Relaxed structures: ScHfZr2

In ScHfZr2, every Sc atom was replaced by Ti or Y. Each began in the structure of ScHfZr2, and the atoms and the lattice relaxed within its symmetry.

ScHfZr2 (P4/mmm), relaxed in PBEsol (our DFT code):
{"group": "P4/mmm", "cell": {"a": 4.46, "c": 4.445}, "sites": [["Hf", "1c", 0.5, 0.5, 0], ["Sc", "1a", 0, 0, 0], ["Zr", "2e", 0, 0.5, 0.5]]}

ScHfZr2 (P4/mmm), relaxed in PBEsol+SOC (VASP):
{"group": "P4/mmm", "cell": {"a": 4.456, "c": 4.443}, "sites": [["Hf", "1c", 0.5, 0.5, 0], ["Sc", "1a", 0, 0, 0], ["Zr", "2e", 0, 0.5, 0.5]]}

ScHfZr2 (P4/mmm), relaxed in mBEEF (VASP):
{"group": "P4/mmm", "cell": {"a": 4.506, "c": 4.473}, "sites": [["Hf", "1c", 0.5, 0.5, 0], ["Sc", "1a", 0, 0, 0], ["Zr", "2e", 0, 0.5, 0.5]]}

ScHfZr2 (P4/mmm), relaxed in HSE06 (our DFT code):
{"group": "P4/mmm", "cell": {"a": 4.546, "c": 4.537}, "sites": [["Hf", "1c", 0.5, 0.5, 0], ["Sc", "1a", 0, 0, 0], ["Zr", "2e", 0, 0.5, 0.5]]}

ScHfZr2 (P4/mmm), relaxed in HISS+SOC (our DFT code):
{"group": "P4/mmm", "cell": {"a": 4.561, "c": 4.561}, "sites": [["Hf", "1c", 0.5, 0.5, 0], ["Sc", "1a", 0, 0, 0], ["Zr", "2e", 0, 0.5, 0.5]]}

TiHfZr2 (P4/mmm), relaxed in PBEsol+SOC (VASP):
{"group": "P4/mmm", "cell": {"a": 4.348, "c": 4.368}, "sites": [["Hf", "1c", 0.5, 0.5, 0], ["Ti", "1a", 0, 0, 0], ["Zr", "2e", 0, 0.5, 0.5]]}

TiHfZr2 (P4/mmm), relaxed in r2SCAN (our DFT code):
{"group": "P4/mmm", "cell": {"a": 4.415, "c": 4.44}, "sites": [["Hf", "1c", 0.5, 0.5, 0], ["Ti", "1a", 0, 0, 0], ["Zr", "2e", 0, 0.5, 0.5]]}

TiHfZr2 (P4/mmm), relaxed in mBEEF (VASP):
{"group": "P4/mmm", "cell": {"a": 4.384, "c": 4.381}, "sites": [["Hf", "1c", 0.5, 0.5, 0], ["Ti", "1a", 0, 0, 0], ["Zr", "2e", 0, 0.5, 0.5]]}

TiHfZr2 (P4/mmm), relaxed in HSE06 (our DFT code):
{"group": "P4/mmm", "cell": {"a": 4.463, "c": 4.377}, "sites": [["Hf", "1c", 0.5, 0.5, 0], ["Ti", "1a", 0, 0, 0], ["Zr", "2e", 0, 0.5, 0.5]]}

TiHfZr2 (P4/mmm), relaxed in HISS+SOC (our DFT code):
{"group": "P4/mmm", "cell": {"a": 4.453, "c": 4.436}, "sites": [["Hf", "1c", 0.5, 0.5, 0], ["Ti", "1a", 0, 0, 0], ["Zr", "2e", 0, 0.5, 0.5]]}

YHfZr2 (P4/mmm), relaxed in PBEsol+SOC (VASP):
{"group": "P4/mmm", "cell": {"a": 4.567, "c": 4.512}, "sites": [["Hf", "1c", 0.5, 0.5, 0], ["Y", "1a", 0, 0, 0], ["Zr", "2e", 0, 0.5, 0.5]]}

YHfZr2 (P4/mmm), relaxed in r2SCAN (our DFT code):
{"group": "P4/mmm", "cell": {"a": 4.658, "c": 4.574}, "sites": [["Hf", "1c", 0.5, 0.5, 0], ["Y", "1a", 0, 0, 0], ["Zr", "2e", 0, 0.5, 0.5]]}

YHfZr2 (P4/mmm), relaxed in mBEEF (VASP):
{"group": "P4/mmm", "cell": {"a": 4.62, "c": 4.56}, "sites": [["Hf", "1c", 0.5, 0.5, 0], ["Y", "1a", 0, 0, 0], ["Zr", "2e", 0, 0.5, 0.5]]}

YHfZr2 (P4/mmm), relaxed in HSE06 (our DFT code):
{"group": "P4/mmm", "cell": {"a": 4.651, "c": 4.624}, "sites": [["Hf", "1c", 0.5, 0.5, 0], ["Y", "1a", 0, 0, 0], ["Zr", "2e", 0, 0.5, 0.5]]}

YHfZr2 (P4/mmm), relaxed in HISS+SOC (our DFT code):
{"group": "P4/mmm", "cell": {"a": 4.686, "c": 4.638}, "sites": [["Hf", "1c", 0.5, 0.5, 0], ["Y", "1a", 0, 0, 0], ["Zr", "2e", 0, 0.5, 0.5]]}

TiHfZr2 (P4/mmm), held on the lattice of ScHfZr2, relaxed in PBEsol (our DFT code):
{"group": "P4/mmm", "cell": {"a": 4.46, "c": 4.445}, "sites": [["Hf", "1c", 0.5, 0.5, 0], ["Ti", "1a", 0, 0, 0], ["Zr", "2e", 0, 0.5, 0.5]]}

TiHfZr2 (P4/mmm), held on the lattice of ScHfZr2, relaxed in PBEsol+SOC (VASP):
{"group": "P4/mmm", "cell": {"a": 4.456, "c": 4.443}, "sites": [["Hf", "1c", 0.5, 0.5, 0], ["Ti", "1a", 0, 0, 0], ["Zr", "2e", 0, 0.5, 0.5]]}

TiHfZr2 (P4/mmm), held on the lattice of ScHfZr2, relaxed in r2SCAN (our DFT code):
{"group": "P4/mmm", "cell": {"a": 4.533, "c": 4.511}, "sites": [["Hf", "1c", 0.5, 0.5, 0], ["Ti", "1a", 0, 0, 0], ["Zr", "2e", 0, 0.5, 0.5]]}

TiHfZr2 (P4/mmm), held on the lattice of ScHfZr2, relaxed in mBEEF (VASP):
{"group": "P4/mmm", "cell": {"a": 4.506, "c": 4.473}, "sites": [["Hf", "1c", 0.5, 0.5, 0], ["Ti", "1a", 0, 0, 0], ["Zr", "2e", 0, 0.5, 0.5]]}

TiHfZr2 (P4/mmm), held on the lattice of ScHfZr2, relaxed in HSE06 (our DFT code):
{"group": "P4/mmm", "cell": {"a": 4.546, "c": 4.537}, "sites": [["Hf", "1c", 0.5, 0.5, 0], ["Ti", "1a", 0, 0, 0], ["Zr", "2e", 0, 0.5, 0.5]]}

TiHfZr2 (P4/mmm), held on the lattice of ScHfZr2, relaxed in HISS+SOC (our DFT code):
{"group": "P4/mmm", "cell": {"a": 4.562, "c": 4.561}, "sites": [["Hf", "1c", 0.5, 0.5, 0], ["Ti", "1a", 0, 0, 0], ["Zr", "2e", 0, 0.5, 0.5]]}
